Crystal record: Cs2CdZnP2 (P-6m2)

Cs2CdZnP2 was derived from K2CdZnP2 (P-6m2) by replacing K by Cs.

HSE06: hybrid DFT (VASP), gave the structure
r2SCAN: meta-GGA DFT (VASP), relaxed for itself
PET-OMat-S: machine-learned potential, relaxed for itself

Computing times, on virtual CPUs of a shared Intel Xeon server
Method | k-points | One run
HSE06 (VASP) | 4×4×2 | not given
r2SCAN (VASP) | 8×8×3 | not given
TASK (GPAW) | 8×8×3 | 1.8 min on 2 CPUs
MS2 (GPAW) | 8×8×3 | 2.4 min on 2 CPUs
N12-SX (VASP) | 4×4×2 | not given
PET-OMat-S | n/a | under 1 s on 1 CPU
One run is the wall time to compute the 6-atom cell from scratch, at fixed geometry with those k-points, plus any analysis of its bands, orbitals and charges, which differs between methods. Semilocal runs correct the energies, forces and stresses of HSE06 (VASP) for a coarse k-mesh, and a single run's time leaves them out.

The formation energy's elemental references include orthorhombic P. The HSE06 k-mesh is coarse, which can put its gap about 0.05 eV off.

The crystal is hexagonal (P-6m2). Its primitive cell in JSON:
{"lattice_angstrom": [[4.3051, 0.0, 0.0], [-2.1526, 3.7284, 0.0], [0.0, 0.0, 11.625]], "species": ["P", "P", "Cs", "Cs", "Zn", "Cd"], "fractional": [[0.3333, 0.6667, 0.5], [0.6667, 0.3333, 0.0], [0.0, 0.0, 0.2523], [0.0, 0.0, 0.7477], [0.6667, 0.3333, 0.5], [0.3333, 0.6667, 0.0]]}

Property | HSE06 | r2SCAN | PET-OMat-S
Band gap (eV) | 0.87 | 0.51 | n/a
Formation energy (eV/atom) | −0.380 | −0.454 | −0.334
Volume per atom (Å³) | 31.10 | 30.82 | 31.71
Bulk modulus (GPa) | n/a | n/a | 29
Harmonic-mean electron mass (m_e) | n/a | 0.109 | n/a
Harmonic-mean hole mass (m_e) | n/a | 0.19 | n/a

In HSE06 the gap is direct; the valence edge is mainly P p; the conduction edge is mainly P s and Zn s. All-electron LDA (VWN) in the program FLEUR disagrees on the band gap, giving 0.00 eV. LDA in the program Quantum ESPRESSO disagrees on the band gap, giving 0.09 eV.

At 0 K, PBEsol in the program VASP finds no imaginary vibration at the zone centre, though PET-OMat-S finds it unstable, with imaginary vibration in a supercell of 24 atoms (down to 39i cm⁻¹).